Relaxed structures: ZnGeO3

In ZnGeO3, one Ge atom in 8 was replaced by Ag or Pt. All runs used one cell of 40 atoms, in which the atoms and the lattice relaxed.

ZnGeO3 (R-3), relaxed in revPBE0:
{"group": "R-3", "cell": {"a": 4.983, "c": 13.992}, "sites": [["Ge", "6c", 0, 0, 0.343], ["O", "18f", 0.0143, 0.6372, 0.9246], ["Zn", "6c", 0, 0, 0.1316]]}

Ag substituting for Ge in ZnGeO3 (R-3), 1 in 8, spin-polarized, relaxed in r2SCAN:
{"group": "R3", "cell": {"a": 10.013, "c": 13.86}, "sites": [["Ag", "3a", 0, 0, 0.3462], ["Ge", "3a", 0, 0, 0.6559], ["Ge", "9b", 0.0005, 0.4991, 0.3432], ["Ge", "9b", 0.0055, 0.5036, 0.6566], ["O", "9b", 0.005, 0.6873, 0.0748], ["O", "9b", 0.0053, 0.1828, 0.0751], ["O", "9b", 0.0147, 0.1586, 0.7425], ["O", "9b", 0.0223, 0.3492, 0.5912], ["O", "9b", 0.0239, 0.8497, 0.5898], ["O", "9b", 0.1546, 0.6763, 0.5893], ["O", "9b", 0.1666, 0.4725, 0.0825], ["O", "9b", 0.171, 0.1554, 0.2535], ["Zn", "3a", 0, 0, 0.1356], ["Zn", "3a", 0, 0, 0.8677], ["Zn", "9b", 0.1665, 0.8285, 0.4653], ["Zn", "9b", 0.1669, 0.3384, 0.2011]]}

Ag substituting for Ge in ZnGeO3 (R-3), 1 in 8, spin-polarized, relaxed in PBEsol:
{"group": "R3", "cell": {"a": 10.038, "c": 13.835}, "sites": [["Ag", "3a", 0, 0, 0.3463], ["Ge", "3a", 0, 0, 0.6557], ["Ge", "9b", 0.0004, 0.499, 0.3434], ["Ge", "9b", 0.0049, 0.5034, 0.6563], ["O", "9b", 0.0054, 0.6873, 0.0756], ["O", "9b", 0.006, 0.1833, 0.0759], ["O", "9b", 0.0143, 0.1582, 0.7432], ["O", "9b", 0.0222, 0.3488, 0.5905], ["O", "9b", 0.0241, 0.8495, 0.5892], ["O", "9b", 0.1548, 0.6766, 0.5887], ["O", "9b", 0.1672, 0.4731, 0.083], ["O", "9b", 0.1697, 0.155, 0.253], ["Zn", "3a", 0, 0, 0.1353], ["Zn", "3a", 0, 0, 0.8684], ["Zn", "9b", 0.1666, 0.829, 0.4645], ["Zn", "9b", 0.1672, 0.3385, 0.2015]]}

Ag substituting for Ge in ZnGeO3 (R-3), 1 in 8, spin-polarized, relaxed in r2SCAN+D3(BJ):
{"group": "R3", "cell": {"a": 9.989, "c": 13.796}, "sites": [["Ag", "3a", 0, 0, 0.3463], ["Ge", "3a", 0, 0, 0.6557], ["Ge", "9b", 0.0005, 0.4991, 0.3434], ["Ge", "9b", 0.0055, 0.5036, 0.6564], ["O", "9b", 0.0052, 0.6873, 0.0751], ["O", "9b", 0.0054, 0.1829, 0.0754], ["O", "9b", 0.0146, 0.1586, 0.7427], ["O", "9b", 0.0223, 0.3491, 0.5909], ["O", "9b", 0.0238, 0.8496, 0.5896], ["O", "9b", 0.1547, 0.6763, 0.5891], ["O", "9b", 0.1665, 0.4726, 0.0826], ["O", "9b", 0.1709, 0.1554, 0.2533], ["Zn", "3a", 0, 0, 0.1359], ["Zn", "3a", 0, 0, 0.8674], ["Zn", "9b", 0.1664, 0.8286, 0.4656], ["Zn", "9b", 0.1668, 0.3382, 0.2009]]}

Ag substituting for Ge in ZnGeO3 (R-3), 1 in 8, spin-polarized, relaxed in revPBE0:
{"group": "R3", "cell": {"a": 10.044, "c": 14.011}, "sites": [["Ag", "3a", 0, 0, 0.3447], ["Ge", "3a", 0, 0, 0.6568], ["Ge", "9b", 0.0006, 0.4994, 0.3425], ["Ge", "9b", 0.0055, 0.5033, 0.6574], ["O", "9b", 0.0049, 0.1835, 0.0743], ["O", "9b", 0.005, 0.6879, 0.0741], ["O", "9b", 0.0154, 0.1591, 0.7417], ["O", "9b", 0.0226, 0.3496, 0.5921], ["O", "9b", 0.0238, 0.8502, 0.591], ["O", "9b", 0.1537, 0.6756, 0.5902], ["O", "9b", 0.1682, 0.4745, 0.0811], ["O", "9b", 0.1706, 0.1544, 0.2551], ["Zn", "3a", 0, 0, 0.1328], ["Zn", "3a", 0, 0, 0.869], ["Zn", "9b", 0.1666, 0.8283, 0.4643], ["Zn", "9b", 0.167, 0.3391, 0.2018]]}

Pt substituting for Ge in ZnGeO3 (R-3), 1 in 8, relaxed in r2SCAN:
{"group": "R3", "cell": {"a": 10.001, "c": 13.844}, "sites": [["Ge", "3a", 0, 0, 0.656], ["Ge", "9b", 0.0005, 0.4998, 0.3435], ["Ge", "9b", 0.0049, 0.5027, 0.6571], ["O", "9b", 0.0055, 0.185, 0.0762], ["O", "9b", 0.0059, 0.6886, 0.0761], ["O", "9b", 0.0148, 0.1587, 0.7427], ["O", "9b", 0.0233, 0.8493, 0.5901], ["O", "9b", 0.0233, 0.3494, 0.5906], ["O", "9b", 0.154, 0.6753, 0.59], ["O", "9b", 0.1672, 0.1547, 0.2563], ["O", "9b", 0.1701, 0.4807, 0.079], ["Pt", "3a", 0, 0, 0.342], ["Zn", "3a", 0, 0, 0.1314], ["Zn", "3a", 0, 0, 0.8676], ["Zn", "9b", 0.1663, 0.8287, 0.4652], ["Zn", "9b", 0.1666, 0.3392, 0.201]]}

Pt substituting for Ge in ZnGeO3 (R-3), 1 in 8, relaxed in PBEsol:
{"group": "R3", "cell": {"a": 10.028, "c": 13.816}, "sites": [["Ge", "3a", 0, 0, 0.6558], ["Ge", "9b", 0.0005, 0.4999, 0.3437], ["Ge", "9b", 0.0045, 0.5024, 0.6569], ["O", "9b", 0.0062, 0.1857, 0.0771], ["O", "9b", 0.0064, 0.6887, 0.077], ["O", "9b", 0.0145, 0.1582, 0.7434], ["O", "9b", 0.0234, 0.8489, 0.5894], ["O", "9b", 0.0236, 0.349, 0.5898], ["O", "9b", 0.1542, 0.6756, 0.5896], ["O", "9b", 0.1658, 0.1541, 0.256], ["O", "9b", 0.1709, 0.4819, 0.0791], ["Pt", "3a", 0, 0, 0.3419], ["Zn", "3a", 0, 0, 0.1306], ["Zn", "3a", 0, 0, 0.8681], ["Zn", "9b", 0.1663, 0.8291, 0.4644], ["Zn", "9b", 0.1667, 0.3392, 0.2015]]}

Pt substituting for Ge in ZnGeO3 (R-3), 1 in 8, relaxed in r2SCAN+D3(BJ):
{"group": "R3", "cell": {"a": 9.977, "c": 13.78}, "sites": [["Ge", "3a", 0, 0, 0.6558], ["Ge", "9b", 0.0005, 0.4998, 0.3437], ["Ge", "9b", 0.005, 0.5027, 0.6569], ["O", "9b", 0.0056, 0.185, 0.0765], ["O", "9b", 0.006, 0.6886, 0.0763], ["O", "9b", 0.0148, 0.1586, 0.7429], ["O", "9b", 0.0233, 0.8492, 0.5898], ["O", "9b", 0.0234, 0.3494, 0.5903], ["O", "9b", 0.1541, 0.6754, 0.5898], ["O", "9b", 0.1673, 0.1548, 0.256], ["O", "9b", 0.1699, 0.4807, 0.0791], ["Pt", "3a", 0, 0, 0.3421], ["Zn", "3a", 0, 0, 0.1319], ["Zn", "3a", 0, 0, 0.8672], ["Zn", "9b", 0.1662, 0.8287, 0.4655], ["Zn", "9b", 0.1666, 0.3391, 0.2007]]}

Pt substituting for Ge in ZnGeO3 (R-3), 1 in 8, relaxed in revPBE0:
{"group": "R3", "cell": {"a": 10.03, "c": 14.0}, "sites": [["Ge", "3a", 0, 0, 0.657], ["Ge", "9b", 0.0005, 0.4999, 0.3427], ["Ge", "9b", 0.0045, 0.5024, 0.6578], ["O", "9b", 0.0053, 0.1855, 0.0752], ["O", "9b", 0.0057, 0.689, 0.0753], ["O", "9b", 0.0155, 0.1591, 0.7419], ["O", "9b", 0.0233, 0.8497, 0.5912], ["O", "9b", 0.0235, 0.3498, 0.5915], ["O", "9b", 0.1532, 0.6748, 0.591], ["O", "9b", 0.1667, 0.154, 0.2577], ["O", "9b", 0.1714, 0.4821, 0.0779], ["Pt", "3a", 0, 0, 0.3414], ["Zn", "3a", 0, 0, 0.1293], ["Zn", "3a", 0, 0, 0.8688], ["Zn", "9b", 0.1665, 0.8289, 0.464], ["Zn", "9b", 0.1667, 0.3393, 0.2017]]}
